Relaxed structures: Cu2ZnAsS4

In Cu2ZnAsS4, every Cu atom was replaced by Li, Ag or Au. Each began in the structure of Cu2ZnAsS4, and the atoms and the lattice relaxed within its symmetry.

Cu2ZnAsS4 (I-42m), relaxed in SG4 (VASP):
{"group": "I-42m", "cell": {"a": 5.337, "c": 10.578}, "sites": [["As", "2b", 0, 0, 0.5], ["Cu", "4d", 0, 0.5, 0.25], ["S", "8i", 0.2456, 0.2456, 0.8669], ["Zn", "2a", 0, 0, 0]]}

Li2ZnAsS4 (I-42m), relaxed in PBEsol (our DFT code):
{"group": "I-42m", "cell": {"a": 5.324, "c": 11.355}, "sites": [["As", "2b", 0, 0, 0.5], ["Li", "4d", 0, 0.5, 0.25], ["S", "8i", 0.2494, 0.2494, 0.8797], ["Zn", "2a", 0, 0, 0]]}

Li2ZnAsS4 (I-42m), relaxed in SG4 (VASP):
{"group": "I-42m", "cell": {"a": 5.317, "c": 11.378}, "sites": [["As", "2b", 0, 0, 0.5], ["Li", "4d", 0, 0.5, 0.25], ["S", "8i", 0.2499, 0.2499, 0.8801], ["Zn", "2a", 0, 0, 0]]}

Li2ZnAsS4 (I-42m), relaxed in HSE06 (our DFT code):
{"group": "I-42m", "cell": {"a": 5.383, "c": 11.39}, "sites": [["As", "2b", 0, 0, 0.5], ["Li", "4d", 0, 0.5, 0.25], ["S", "8i", 0.2474, 0.2474, 0.3807], ["Zn", "2a", 0, 0, 0]]}

Ag2ZnAsS4 (I-42m), relaxed in PBEsol (our DFT code):
{"group": "I-42m", "cell": {"a": 5.431, "c": 11.684}, "sites": [["Ag", "4d", 0, 0.5, 0.25], ["As", "2b", 0, 0, 0.5], ["S", "8i", 0.2482, 0.2482, 0.8844], ["Zn", "2a", 0, 0, 0]]}

Ag2ZnAsS4 (I-42m), relaxed in SG4 (VASP):
{"group": "I-42m", "cell": {"a": 5.412, "c": 11.74}, "sites": [["Ag", "4d", 0, 0.5, 0.25], ["As", "2b", 0, 0, 0.5], ["S", "8i", 0.2489, 0.2489, 0.8848], ["Zn", "2a", 0, 0, 0]]}

Ag2ZnAsS4 (I-42m), relaxed in HSE06 (our DFT code):
{"group": "I-42m", "cell": {"a": 5.459, "c": 12.072}, "sites": [["Ag", "4d", 0, 0.5, 0.25], ["As", "2b", 0, 0, 0.5], ["S", "8i", 0.2473, 0.2473, 0.3886], ["Zn", "2a", 0, 0, 0]]}

Au2ZnAsS4 (I-42m), unstable to distortion according to a learned potential, relaxed in PBEsol (our DFT code):
{"group": "I-42m", "cell": {"a": 5.51, "c": 11.289}, "sites": [["As", "2b", 0, 0, 0.5], ["Au", "4d", 0, 0.5, 0.25], ["S", "8i", 0.2449, 0.2449, 0.8802], ["Zn", "2a", 0, 0, 0]]}

Au2ZnAsS4 (I-42m), unstable to distortion according to a learned potential, relaxed in SG4 (VASP):
{"group": "I-42m", "cell": {"a": 5.497, "c": 11.287}, "sites": [["As", "2b", 0, 0, 0.5], ["Au", "4d", 0, 0.5, 0.25], ["S", "8i", 0.2458, 0.2458, 0.8804], ["Zn", "2a", 0, 0, 0]]}

Au2ZnAsS4 (I-42m), unstable to distortion according to a learned potential, relaxed in HSE06 (our DFT code):
{"group": "I-42m", "cell": {"a": 5.511, "c": 11.614}, "sites": [["As", "2b", 0, 0, 0.5], ["Au", "4d", 0, 0.5, 0.25], ["S", "8i", 0.2488, 0.2488, 0.3838], ["Zn", "2a", 0, 0, 0]]}

Ag2ZnAsS4 (I-42m), held on the lattice of Cu2ZnAsS4, relaxed in r2SCAN (our DFT code):
{"group": "I-42m", "cell": {"a": 5.369, "c": 10.71}, "sites": [["Ag", "4d", 0, 0.5, 0.25], ["As", "2b", 0, 0, 0.5], ["S", "8i", 0.2482, 0.2482, 0.8859], ["Zn", "2a", 0, 0, 0]]}

Ag2ZnAsS4 (I-42m), held on the lattice of Cu2ZnAsS4, relaxed in PBEsol (our DFT code):
{"group": "I-42m", "cell": {"a": 5.339, "c": 10.588}, "sites": [["Ag", "4d", 0, 0.5, 0.25], ["As", "2b", 0, 0, 0.5], ["S", "8i", 0.2468, 0.2468, 0.884], ["Zn", "2a", 0, 0, 0]]}

Ag2ZnAsS4 (I-42m), held on the lattice of Cu2ZnAsS4, relaxed in SG4 (VASP):
{"group": "I-42m", "cell": {"a": 5.337, "c": 10.579}, "sites": [["Ag", "4d", 0, 0.5, 0.25], ["As", "2b", 0, 0, 0.5], ["S", "8i", 0.2472, 0.2472, 0.8842], ["Zn", "2a", 0, 0, 0]]}

Ag2ZnAsS4 (I-42m), held on the lattice of Cu2ZnAsS4, relaxed in HSE06 (our DFT code):
{"group": "I-42m", "cell": {"a": 5.392, "c": 10.779}, "sites": [["Ag", "4d", 0, 0.5, 0.25], ["As", "2b", 0, 0, 0.5], ["S", "8i", 0.2493, 0.2493, 0.3865], ["Zn", "2a", 0, 0, 0]]}
